Relaxed structures: CuAl3

In CuAl3, every Cu atom was replaced by Sc, Rh or Ag. Each began in the structure of CuAl3, and the atoms and the lattice relaxed within its symmetry.

AgAl3 (Pm-3m), held on the lattice of CuAl3, relaxed in PBEsol (VASP):
{"group": "Pm-3m", "cell": {"a": 3.895}, "sites": [["Ag", "1a", 0, 0, 0], ["Al", "3c", 0, 0.5, 0.5]]}

AgAl3 (Pm-3m), held on the lattice of CuAl3, relaxed in LDA (GPAW):
{"group": "Pm-3m", "cell": {"a": 3.86}, "sites": [["Ag", "1a", 0, 0, 0], ["Al", "3c", 0, 0.5, 0.5]]}
